Ru4Co3Ni (P4/mmm)

This crystal was modelled from Fe4Co3Ni (P4/mmm; itself made from CoFe by substitution) by replacing Fe by Ru.

Method
We optimised the atoms and lattice with plane-wave PBE in Quantum ESPRESSO, keeping the symmetry. We then ran LAK (VASP) on the result. For comparison we relaxed it with the machine-learned potential MACE-MPA-0.

Computing times, on virtual CPUs of a shared server
Method | k-points | One run
PBE (Quantum ESPRESSO) | 12×12×3 | 5 min on 8 CPUs
LAK (VASP) | 12×12×3 | not given
MACE-MPA-0 | n/a | under 1 s on 1 CPU
One run is the wall time to compute the 8-atom cell from scratch, at fixed geometry with those k-points, plus any analysis of its bands, orbitals and charges, which differs between methods.

A machine-learned potential finds that this structure, once disturbed, distorts and gains at least 202 meV per atom. The density of states is a broadened average over interpolated bands, and can be 20% or more from the value at the Fermi level itself. The spins were started parallel, and another order may lie lower.

Structure
{"space_group": "P4/mmm (No. 123)", "abc_angstrom": [3.03, 3.03, 10.889], "angles": [90, 90, 90], "sites": [["Ru", "2g", 0, 0, 0.1235], ["Ru", "2g", 0, 0, 0.3757], ["Co", "1c", 0.5, 0.5, 0], ["Co", "2h", 0.5, 0.5, 0.2497], ["Ni", "1d", 0.5, 0.5, 0.5]]}

Properties
Method | Formation energy (eV/atom) | Spin moment per atom (μB) | Volume per atom (Å³) | Density of states at E_F (states/eV per atom)
PBE | 0.327 | 0.69 | 12.50 | 1.63
MACE-MPA-0 | 0.315 | n/a | 12.55 | n/a
LAK | n/a | 1.79 | n/a | 0.76

It has no band gap in PBE, and the states at the Fermi level are mainly Ru d and Co d. Local-orbital PBE in the program CP2K has no result, as it didn't converge within the allowed steps.

Stability
At 0 K, MACE-MPA-0 finds it unstable against strain. In PBE it is unstable against its elements.